Relaxed structures: Sc3PdAl3Si2

In Sc3PdAl3Si2, one Si atom in 6 was replaced by As or Sn. All runs used one cell of 27 atoms, in which the atoms and the lattice relaxed.

Sc3PdAl3Si2 (P31m), relaxed in r2SCAN (our DFT code):
{"group": "P31m", "cell": {"a": 6.612, "c": 4.056}, "sites": [["Al", "3c", 0, 0.2431, 0.5001], ["Pd", "1a", 0, 0, 0], ["Sc", "3c", 0, 0.5792, 0.9999], ["Si", "2b", "1/3", "2/3", 0.5]]}

Sc3PdAl3Si2 (started in P31m), relaxed in PBEsol (our DFT code):
{"group": "P-62m", "cell": {"a": 6.586, "c": 4.02}, "sites": [["Al", "3g", 0, 0.2439, 0.5], ["Pd", "1a", 0, 0, 0], ["Sc", "3f", 0, 0.579, 0], ["Si", "2d", "1/3", "2/3", 0.5]]}

Sc3PdAl3Si2 (started in P31m), relaxed in LDA (VASP):
{"group": "P-62m", "cell": {"a": 6.539, "c": 3.984}, "sites": [["Al", "3f", 0, 0.2442, 0], ["Pd", "1b", 0, 0, 0.5], ["Sc", "3g", 0, 0.5793, 0.5], ["Si", "2c", "1/3", "2/3", 0]]}

Sc3PdAl3Si2 (P31m), relaxed in r2SCAN-L (VASP):
{"group": "P31m", "cell": {"a": 6.588, "c": 4.057}, "sites": [["Al", "3c", 0, 0.756, 0.4999], ["Pd", "1a", 0, 0, 0.9999], ["Sc", "3c", 0, 0.4222, 0.0001], ["Si", "2b", "1/3", "2/3", 0.5]]}

Sc3PdAl3Si2 (P31m), relaxed in r2SCAN+rVV10 (our DFT code):
{"group": "P31m", "cell": {"a": 6.6, "c": 4.046}, "sites": [["Al", "3c", 0, 0.7568, 0.4998], ["Pd", "1a", 0, 0, 0.9999], ["Sc", "3c", 0, 0.4207, 0.0001], ["Si", "2b", "1/3", "2/3", 0.5001]]}

Sc3PdAl3Si2 (P31m), relaxed in HSE06 (our DFT code):
{"group": "P31m", "cell": {"a": 6.609, "c": 4.051}, "sites": [["Al", "3c", 0, 0.2432, 0.5002], ["Pd", "1a", 0, 0, 0.0001], ["Sc", "3c", 0, 0.5789, 0.9998], ["Si", "2b", "1/3", "2/3", 0.4999]]}

Sc3PdAl3Si2 (P31m), relaxed in HSEsol (our DFT code):
{"group": "P31m", "cell": {"a": 6.568, "c": 4.02}, "sites": [["Al", "3c", 0, 0.7568, 0.4998], ["Pd", "1a", 0, 0, 0.9999], ["Sc", "3c", 0, 0.421, 0.0001], ["Si", "2b", "1/3", "2/3", 0.5001]]}

As substituting for Si in Sc3PdAl3Si2 (P31m), 1 in 6, relaxed in r2SCAN (our DFT code):
{"group": "R3", "cell": {"a": 11.49, "c": 12.135}, "sites": [["Al", "9b", 0.073, 0.5816, 0.8337], ["Al", "9b", 0.0803, 0.8285, 0.8335], ["Al", "9b", 0.0817, 0.5847, 0.1662], ["As", "3a", 0, 0, 0.1667], ["Pd", "9b", 0.0007, 0.6672, 0.6667], ["Sc", "9b", 0.1919, 0.4714, 0.6661], ["Sc", "9b", 0.1922, 0.4714, 0.001], ["Sc", "9b", 0.1926, 0.0529, 0.6662], ["Si", "3a", 0, 0, 0.4989], ["Si", "3a", 0, 0, 0.8342], ["Si", "9b", 0.0002, 0.3341, 0.5]]}

As substituting for Si in Sc3PdAl3Si2 (P31m), 1 in 6, relaxed in PBEsol (our DFT code):
{"group": "R3", "cell": {"a": 11.439, "c": 12.03}, "sites": [["Al", "9b", 0.0739, 0.5817, 0.167], ["Al", "9b", 0.0807, 0.8291, 0.1668], ["Al", "9b", 0.0819, 0.5844, 0.4996], ["As", "3a", 0, 0, 0.5], ["Pd", "9b", 0.0006, 0.6671, 0], ["Sc", "9b", 0.192, 0.4717, 0.9997], ["Sc", "9b", 0.1923, 0.4717, 0.3339], ["Sc", "9b", 0.1926, 0.0529, 0.9998], ["Si", "3a", 0, 0, 0.1674], ["Si", "3a", 0, 0, 0.8324], ["Si", "9b", 0.0003, 0.3342, 0.8333]]}

As substituting for Si in Sc3PdAl3Si2 (P31m), 1 in 6, relaxed in r2SCAN-L (VASP):
{"group": "R3", "cell": {"a": 11.45, "c": 12.141}, "sites": [["Al", "9b", 0.0727, 0.5808, 0.8338], ["Al", "9b", 0.0806, 0.8291, 0.8334], ["Al", "9b", 0.0819, 0.5846, 0.1661], ["As", "3a", 0, 0, 0.1669], ["Pd", "9b", 0.001, 0.6673, 0.6667], ["Sc", "9b", 0.1915, 0.4721, 0.666], ["Sc", "9b", 0.1917, 0.4717, 0.0013], ["Sc", "9b", 0.1921, 0.052, 0.6661], ["Si", "3a", 0, 0, 0.4989], ["Si", "3a", 0, 0, 0.8341], ["Si", "9b", 0.0003, 0.3343, 0.5]]}

As substituting for Si in Sc3PdAl3Si2 (P31m), 1 in 6, relaxed in r2SCAN+rVV10 (our DFT code):
{"group": "R3", "cell": {"a": 11.463, "c": 12.108}, "sites": [["Al", "9b", 0.0733, 0.5817, 0.8337], ["Al", "9b", 0.0804, 0.8285, 0.8334], ["Al", "9b", 0.0817, 0.5847, 0.1662], ["As", "3a", 0, 0, 0.1668], ["Pd", "9b", 0.0007, 0.6671, 0.6667], ["Sc", "9b", 0.192, 0.4717, 0.6662], ["Sc", "9b", 0.1923, 0.4716, 0.0009], ["Sc", "9b", 0.1926, 0.0529, 0.6663], ["Si", "3a", 0, 0, 0.499], ["Si", "3a", 0, 0, 0.8341], ["Si", "9b", 0.0001, 0.3341, 0.5]]}

As substituting for Si in Sc3PdAl3Si2 (P31m), 1 in 6, relaxed in HSE06 (our DFT code):
{"group": "R3", "cell": {"a": 11.476, "c": 12.132}, "sites": [["Al", "9b", 0.073, 0.5816, 0.8338], ["Al", "9b", 0.0804, 0.8286, 0.8334], ["Al", "9b", 0.0818, 0.8304, 0.4995], ["As", "3a", 0, 0, 0.1669], ["Pd", "9b", 0.0008, 0.6672, 0.6667], ["Sc", "9b", 0.1919, 0.4717, 0.6662], ["Sc", "9b", 0.192, 0.4715, 0.0011], ["Sc", "9b", 0.1922, 0.0527, 0.666], ["Si", "3a", 0, 0, 0.4988], ["Si", "3a", 0, 0, 0.8341], ["Si", "9b", 0.0002, 0.3343, 0.5]]}

As substituting for Si in Sc3PdAl3Si2 (P31m), 1 in 6, relaxed in HSEsol (our DFT code):
{"group": "R3", "cell": {"a": 11.405, "c": 12.033}, "sites": [["Al", "9b", 0.0736, 0.5818, 0.167], ["Al", "9b", 0.0804, 0.8286, 0.1668], ["Al", "9b", 0.0818, 0.8304, 0.8328], ["As", "3a", 0, 0, 0.5001], ["Pd", "9b", 0.0006, 0.6672, 0.0001], ["Sc", "9b", 0.1918, 0.4714, 0.9996], ["Sc", "9b", 0.192, 0.4714, 0.3342], ["Sc", "9b", 0.1925, 0.0527, 0.9995], ["Si", "3a", 0, 0, 0.1675], ["Si", "3a", 0, 0, 0.8322], ["Si", "9b", 0.0003, 0.3342, 0.8333]]}

Sn substituting for Si in Sc3PdAl3Si2 (P31m), 1 in 6, relaxed in r2SCAN (our DFT code):
{"group": "R3", "cell": {"a": 11.553, "c": 12.24}, "sites": [["Al", "9b", 0.0689, 0.5792, 0.8341], ["Al", "9b", 0.0793, 0.828, 0.8335], ["Al", "9b", 0.0809, 0.5842, 0.1659], ["Pd", "9b", 0.0009, 0.6655, 0.3335], ["Sc", "9b", 0.1899, 0.4688, 0.6614], ["Sc", "9b", 0.1902, 0.4686, 0.0053], ["Sc", "9b", 0.192, 0.0523, 0.6665], ["Si", "3a", 0, 0, 0.4996], ["Si", "3a", 0, 0, 0.8334], ["Si", "9b", 0.0015, 0.3335, 0.8332], ["Sn", "3a", 0, 0, 0.1667]]}

Sn substituting for Si in Sc3PdAl3Si2 (P31m), 1 in 6, relaxed in PBEsol (our DFT code):
{"group": "R3", "cell": {"a": 11.504, "c": 12.129}, "sites": [["Al", "9b", 0.0693, 0.5791, 0.8341], ["Al", "9b", 0.0798, 0.8286, 0.8338], ["Al", "9b", 0.0812, 0.5839, 0.1657], ["Pd", "9b", 0.0011, 0.669, 0.6668], ["Sc", "9b", 0.1898, 0.4687, 0.6617], ["Sc", "9b", 0.1901, 0.4684, 0.0049], ["Sc", "9b", 0.1917, 0.052, 0.6665], ["Si", "3a", 0, 0, 0.4993], ["Si", "3a", 0, 0, 0.8336], ["Si", "9b", 0.0015, 0.3334, 0.8332], ["Sn", "3a", 0, 0, 0.1667]]}

Sn substituting for Si in Sc3PdAl3Si2 (P31m), 1 in 6, relaxed in LDA (VASP):
{"group": "R3", "cell": {"a": 11.423, "c": 12.013}, "sites": [["Al", "9b", 0.0696, 0.5791, 0.8342], ["Al", "9b", 0.0799, 0.8289, 0.8338], ["Al", "9b", 0.0813, 0.5838, 0.1656], ["Pd", "9b", 0.0012, 0.6654, 0.3335], ["Sc", "9b", 0.19, 0.4686, 0.6619], ["Sc", "9b", 0.1901, 0.4682, 0.0048], ["Sc", "9b", 0.1919, 0.0522, 0.6664], ["Si", "3a", 0, 0, 0.4993], ["Si", "3a", 0, 0, 0.8336], ["Si", "9b", 0.0014, 0.3333, 0.8332], ["Sn", "3a", 0, 0, 0.1668]]}

Sn substituting for Si in Sc3PdAl3Si2 (P31m), 1 in 6, relaxed in r2SCAN-L (VASP):
{"group": "R3", "cell": {"a": 11.509, "c": 12.245}, "sites": [["Al", "9b", 0.0685, 0.5783, 0.1676], ["Al", "9b", 0.0793, 0.8289, 0.1667], ["Al", "9b", 0.081, 0.584, 0.4992], ["Pd", "9b", 0.0006, 0.6652, 0.6668], ["Sc", "9b", 0.1891, 0.4692, 0.9943], ["Sc", "9b", 0.1895, 0.4689, 0.3393], ["Sc", "9b", 0.1916, 0.0513, 0.9996], ["Si", "3a", 0, 0, 0.1666], ["Si", "3a", 0, 0, 0.8331], ["Si", "9b", 0.0017, 0.3334, 0.1666], ["Sn", "3a", 0, 0, 0.5002]]}

Sn substituting for Si in Sc3PdAl3Si2 (P31m), 1 in 6, relaxed in r2SCAN+rVV10 (our DFT code):
{"group": "R3", "cell": {"a": 11.53, "c": 12.208}, "sites": [["Al", "9b", 0.069, 0.5793, 0.8341], ["Al", "9b", 0.0794, 0.8281, 0.8335], ["Al", "9b", 0.0809, 0.5841, 0.1659], ["Pd", "9b", 0.0009, 0.6655, 0.3335], ["Sc", "9b", 0.19, 0.4689, 0.6614], ["Sc", "9b", 0.1904, 0.4687, 0.0052], ["Sc", "9b", 0.1921, 0.0524, 0.6665], ["Si", "3a", 0, 0, 0.4996], ["Si", "3a", 0, 0, 0.8334], ["Si", "9b", 0.0015, 0.3336, 0.8332], ["Sn", "3a", 0, 0, 0.1667]]}

Sn substituting for Si in Sc3PdAl3Si2 (P31m), 1 in 6, relaxed in HSE06 (our DFT code):
{"group": "R3", "cell": {"a": 11.546, "c": 12.227}, "sites": [["Al", "9b", 0.0691, 0.5791, 0.1674], ["Al", "9b", 0.0794, 0.8281, 0.1669], ["Al", "9b", 0.0809, 0.5843, 0.4993], ["Pd", "9b", 0.0009, 0.6656, 0.6668], ["Sc", "9b", 0.1898, 0.469, 0.9946], ["Sc", "9b", 0.1902, 0.4688, 0.3388], ["Sc", "9b", 0.1919, 0.0522, 0.9998], ["Si", "3a", 0, 0, 0.1667], ["Si", "3a", 0, 0, 0.833], ["Si", "9b", 0.0015, 0.3336, 0.1666], ["Sn", "3a", 0, 0, 0.5001]]}

Sn substituting for Si in Sc3PdAl3Si2 (P31m), 1 in 6, relaxed in HSEsol (our DFT code):
{"group": "R3", "cell": {"a": 11.474, "c": 12.128}, "sites": [["Al", "9b", 0.0694, 0.5794, 0.834], ["Al", "9b", 0.0795, 0.8282, 0.8336], ["Al", "9b", 0.0809, 0.5842, 0.1659], ["Pd", "9b", 0.001, 0.6656, 0.3335], ["Sc", "9b", 0.1899, 0.4689, 0.6615], ["Sc", "9b", 0.1902, 0.4688, 0.0052], ["Sc", "9b", 0.192, 0.0522, 0.6665], ["Si", "3a", 0, 0, 0.4996], ["Si", "3a", 0, 0, 0.8335], ["Si", "9b", 0.0015, 0.3336, 0.8332], ["Sn", "3a", 0, 0, 0.1667]]}
